Crystal record: Sm2Fe17C2 (C2/m)

The starting structure is Materials Project mp-1219247.

Method
VASP relaxed the atoms and the lattice in PBE, with PBE PAW potentials (C, Fe_pv, Sm_3), a 520 eV cutoff, Gaussian smearing of 0.1 eV and 4×4×4 k-points along the computed cell's own vectors. The spins are collinear and spin–orbit coupling is left out, so no moment has an orbital part. An atom's moment is the part within a sphere round it, so the atoms' moments needn't add up to the cell's. In a test, such moments on V to Ni lay typically 0.2 to 0.4 μB from measured ordered moments.

Computing times, on virtual CPUs of a shared server
Method | k-points | Work | Runs | Total CPU time
PBE (VASP) | 4×4×4 | 1 cell of 21 atoms, relaxed | 2 | 1.8 h
A total includes any relaxation, mostly from another method's geometry, and further runs for band edges, spin states, other properties or references, whose cells and meshes can differ.

The 4f electrons of Sm are frozen in the core, as in Sm³⁺, so no computed moment includes theirs. By Hund's rules the free ion has 0.71 μB, from spin and orbit together, and a crystal's field can lower that. The PBE formation energy is against the pure elements, each relaxed by the same method, and has no fitted corrections. In a test on known compounds, such values lay typically 0.05 eV per atom from measured enthalpies, and over 0.18 in one case of ten. It doesn't show whether the crystal is stable against other compounds.

Structure
The crystal is monoclinic, C2/m (No. 12), with a = 9.632 Å, b = 8.683 Å, c = 6.483 Å, β = 98.5°. These and the sites are of the conventional cell, and the computed one has 21 atoms.

Element | Site | Position | Spin moment in PBE, without the 4f electrons of Sm (μB)
C | 4f | 1/4, 1/4, 1/2 | −0.14
Fe | 4i | 0.3434, 0, 0.1437 | 2.58
Fe | 8j | 0.4014, 0.2557, 0.3407 | 2.08
Fe | 4i | 0.9037, 0, 0.0953 | 2.62
Fe | 2c | 0, 0, 1/2 | 2.52
Fe | 4e | 1/4, 1/4, 0 | 2.31
Fe | 4g | 0, 0.2786, 0 | 2.38
Fe | 8j | 0.1440, 0.1411, 0.2861 | 1.73
Sm | 4i | 0.6508, 0, 0.3336 | −0.24

Results
Property | Method and value
Net spin moment of the 21-atom cell, without the 4f electrons of Sm | PBE gives 35.67 μB
Formation energy | PBE gives −0.037 eV/atom
Volume | PBE gives 12.77 Å³ per atom

In PBE the state given has parallel spins, and no gap or one of under 0.1 eV. Its spins started with sizes of 3 μB on Fe. The crystal was relaxed from a start with parallel spins. No other order was tried, so the true one is left open. The relaxation kept the symmetry of the atoms and their starting spins. Any distortions of under 0.02 Å were then averaged out.